Relaxed structures: AgAlS2

In AgAlS2, one Al atom in 10 was replaced by B or W. All runs used one cell of 40 atoms, in which the atoms and the lattice relaxed.

B substituting for Al in AgAlS2 (I-42d), 1 in 10, relaxed in HSE06:
{"group": "I-4", "cell": {"a": 12.765, "c": 10.218}, "sites": [["Ag", "2b", 0, 0, 0.5], ["Ag", "2c", 0, 0.5, 0.25], ["Ag", "8g", 0.0939, 0.6995, 0.9907], ["Ag", "8g", 0.1055, 0.2104, 0.7441], ["Al", "2a", 0, 0, 0], ["Al", "8g", 0.0941, 0.695, 0.5101], ["Al", "8g", 0.0966, 0.2007, 0.2474], ["B", "2d", 0, 0.5, 0.75], ["S", "8g", 0.0381, 0.8593, 0.1258], ["S", "8g", 0.0435, 0.3329, 0.3777], ["S", "8g", 0.0521, 0.3845, 0.8572], ["S", "8g", 0.0676, 0.8409, 0.6296], ["S", "8g", 0.2234, 0.262, 0.1146]]}

B substituting for Al in AgAlS2 (I-42d), 1 in 10, relaxed in PBEsol:
{"group": "I-4", "cell": {"a": 12.509, "c": 10.286}, "sites": [["Ag", "2b", 0, 0, 0.5], ["Ag", "2d", 0, 0.5, 0.75], ["Ag", "8g", 0.0934, 0.3005, 0.0102], ["Ag", "8g", 0.1047, 0.7885, 0.2549], ["Al", "2a", 0, 0, 0], ["Al", "8g", 0.0943, 0.3048, 0.4901], ["Al", "8g", 0.096, 0.7993, 0.7526], ["B", "2c", 0, 0.5, 0.25], ["S", "8g", 0.0427, 0.1425, 0.8744], ["S", "8g", 0.0454, 0.6635, 0.6222], ["S", "8g", 0.0505, 0.6182, 0.1431], ["S", "8g", 0.064, 0.1569, 0.3707], ["S", "8g", 0.2271, 0.7397, 0.8843]]}

B substituting for Al in AgAlS2 (I-42d), 1 in 10, relaxed in r2SCAN:
{"group": "I-4", "cell": {"a": 12.741, "c": 10.181}, "sites": [["Ag", "2b", 0, 0, 0.5], ["Ag", "2c", 0, 0.5, 0.25], ["Ag", "8g", 0.0931, 0.6996, 0.9899], ["Ag", "8g", 0.1059, 0.2115, 0.7441], ["Al", "2a", 0, 0, 0], ["Al", "8g", 0.094, 0.6954, 0.5098], ["Al", "8g", 0.0963, 0.2005, 0.2473], ["B", "2d", 0, 0.5, 0.75], ["S", "8g", 0.0392, 0.8593, 0.1261], ["S", "8g", 0.044, 0.3333, 0.3777], ["S", "8g", 0.0523, 0.3839, 0.8576], ["S", "8g", 0.0668, 0.8412, 0.6299], ["S", "8g", 0.2237, 0.2615, 0.1143]]}

B substituting for Al in AgAlS2 (I-42d), 1 in 10, relaxed in r2SCAN+D3(BJ)-ATM:
{"group": "I-4", "cell": {"a": 12.694, "c": 10.133}, "sites": [["Ag", "2b", 0, 0, 0.5], ["Ag", "2c", 0, 0.5, 0.25], ["Ag", "8g", 0.0928, 0.6998, 0.9899], ["Ag", "8g", 0.1063, 0.2121, 0.744], ["Al", "2a", 0, 0, 0], ["Al", "8g", 0.0939, 0.6955, 0.5099], ["Al", "8g", 0.0961, 0.2004, 0.2472], ["B", "2d", 0, 0.5, 0.75], ["S", "8g", 0.0399, 0.8594, 0.1264], ["S", "8g", 0.0443, 0.3336, 0.3777], ["S", "8g", 0.0522, 0.3838, 0.8577], ["S", "8g", 0.0663, 0.8414, 0.6301], ["S", "8g", 0.2237, 0.2612, 0.1139]]}

W substituting for Al in AgAlS2 (I-42d), 1 in 10, spin-polarized, relaxed in HSE06:
{"group": "I-4", "cell": {"a": 12.83, "c": 10.466}, "sites": [["Ag", "2b", 0, 0, 0.5], ["Ag", "2c", 0, 0.5, 0.25], ["Ag", "8g", 0.0979, 0.1983, 0.7538], ["Ag", "8g", 0.0987, 0.6988, 0.0005], ["Al", "2a", 0, 0, 0], ["Al", "8g", 0.1013, 0.1994, 0.2504], ["Al", "8g", 0.1017, 0.7027, 0.4957], ["S", "8g", 0.0298, 0.859, 0.1244], ["S", "8g", 0.0403, 0.3305, 0.3737], ["S", "8g", 0.0617, 0.3666, 0.8793], ["S", "8g", 0.0682, 0.8407, 0.6243], ["S", "8g", 0.2346, 0.2574, 0.1279], ["W", "2d", 0, 0.5, 0.75]]}

W substituting for Al in AgAlS2 (I-42d), 1 in 10, spin-polarized, relaxed in PBEsol:
{"group": "I-4", "cell": {"a": 12.57, "c": 10.514}, "sites": [["Ag", "2b", 0, 0, 0.5], ["Ag", "2d", 0, 0.5, 0.75], ["Ag", "8g", 0.0973, 0.3016, 0.0013], ["Ag", "8g", 0.0977, 0.8026, 0.244], ["Al", "2a", 0, 0, 0], ["Al", "8g", 0.1017, 0.2972, 0.5043], ["Al", "8g", 0.102, 0.8002, 0.7493], ["S", "8g", 0.0327, 0.1438, 0.8764], ["S", "8g", 0.0427, 0.6655, 0.6257], ["S", "8g", 0.0602, 0.6357, 0.1233], ["S", "8g", 0.0641, 0.1576, 0.3753], ["S", "8g", 0.2392, 0.7445, 0.8719], ["W", "2c", 0, 0.5, 0.25]]}

W substituting for Al in AgAlS2 (I-42d), 1 in 10, spin-polarized, relaxed in r2SCAN:
{"group": "I-4", "cell": {"a": 12.8, "c": 10.422}, "sites": [["Ag", "2b", 0, 0, 0.5], ["Ag", "2c", 0, 0.5, 0.25], ["Ag", "8g", 0.0977, 0.1982, 0.7552], ["Ag", "8g", 0.0979, 0.6983, 0.9996], ["Al", "2a", 0, 0, 0], ["Al", "8g", 0.1016, 0.1995, 0.2503], ["Al", "8g", 0.1017, 0.703, 0.4955], ["S", "8g", 0.0301, 0.8584, 0.1241], ["S", "8g", 0.0407, 0.3311, 0.3737], ["S", "8g", 0.0618, 0.3663, 0.8788], ["S", "8g", 0.0673, 0.841, 0.6244], ["S", "8g", 0.2357, 0.257, 0.128], ["W", "2d", 0, 0.5, 0.75]]}

W substituting for Al in AgAlS2 (I-42d), 1 in 10, spin-polarized, relaxed in r2SCAN+D3(BJ)-ATM:
{"group": "I-4", "cell": {"a": 12.754, "c": 10.372}, "sites": [["Ag", "2b", 0, 0, 0.5], ["Ag", "2c", 0, 0.5, 0.25], ["Ag", "8g", 0.0977, 0.1977, 0.7555], ["Ag", "8g", 0.0979, 0.6983, 0.9995], ["Al", "2a", 0, 0, 0], ["Al", "8g", 0.1016, 0.7031, 0.4954], ["Al", "8g", 0.1018, 0.1996, 0.2504], ["S", "8g", 0.0301, 0.8581, 0.1239], ["S", "8g", 0.041, 0.3314, 0.3738], ["S", "8g", 0.0618, 0.3658, 0.8787], ["S", "8g", 0.0671, 0.8411, 0.6245], ["S", "8g", 0.2361, 0.2569, 0.1281], ["W", "2d", 0, 0.5, 0.75]]}
